Hexagonal Sr2Zn3Al from first principles

This crystal was derived from Sr2Ga3Al (P-6m2) by replacing Ga by Zn.

The geometry is from r2SCAN (our DFT code, 500 eV cutoff) under symmetry constraints. Values from the hybrid HSE06 (our DFT code) follow a separate relaxation.

Computing times, on virtual CPUs of a shared AMD EPYC server
Method | k-points | One run
r2SCAN (our DFT code) | 9×9×4 | 46 s on 1 CPU
r2SCAN+SOC (our DFT code) | 9×9×4 | 94 s on 1 CPU
HSE06 (our DFT code) | 7×7×3 | 72 s on 2 CPUs
HISS (our DFT code) | 7×7×3 | 78 s on 2 CPUs
One run is the wall time to compute the 6-atom cell from scratch, at fixed geometry with those k-points, plus any analysis of its bands, orbitals and charges, which differs between methods.

The plasma energy is the unscreened one, from the bands' slopes on the Fermi surface, which was sampled on a fine grid of its own, and not on the k-mesh. It is not the plasmon's energy, which is shifted by transitions between bands. Among metals that have been measured, Drude fits to optical data mostly come within 10% of such values for simple and noble metals. They are up to about 40% lower for transition metals and their compounds, and lower still for strongly correlated ones. The mean over directions is a root mean square. The product ρλ of resistivity and mean free path follows from the Fermi surface alone, which was sampled on a fine grid of its own, and not on the k-mesh. It assumes one mean free path λ for all electrons, and gives neither ρ nor λ by itself. The smaller it is, the less resistivity a thin film's or wire's surfaces add. As a guide to real films it is rough: among metals that have been measured, fits to resistivity against thickness match it for some, and are larger for most, at times tenfold. The mean over directions is a harmonic one. HSE06 tends to make a metal's bands too wide and its moments too large, so a GGA is often nearer to measurement.

The crystal is hexagonal, P-6m2 (No. 187), with a = 4.567 Å, c = 8.439 Å. Its sites are Al 1f (2/3, 1/3, 1/2); Zn 1c (1/3, 2/3, 0), 1d (1/3, 2/3, 1/2), 1e (2/3, 1/3, 0); Sr 2g (0, 0, 0.247).

At 0 K, PBEsol in our DFT code finds an imaginary vibration in a supercell of 108 atoms, which may only come from too few k-points, though PBEsol in the program VASP finds no imaginary vibration at the zone centre.

Formation energy (eV/atom): r2SCAN gives −0.246, HSE06 gives −0.207
Volume per atom (Å³): r2SCAN gives 25.41, HSE06 gives 26.60
Drude plasma energy (mean over directions), in eV: r2SCAN gives 4.94
Resistivity times mean free path, ρλ (mean over directions), in 10⁻¹⁶ Ω m²: r2SCAN gives 12.9

It has no band gap in r2SCAN. It has none in HSE06 or HISS either. LDA in the program GPAW disagrees on the volume per atom, giving 23.46 Å³. r2SCAN-L in the program VASP has no result, as it failed a test of convergence.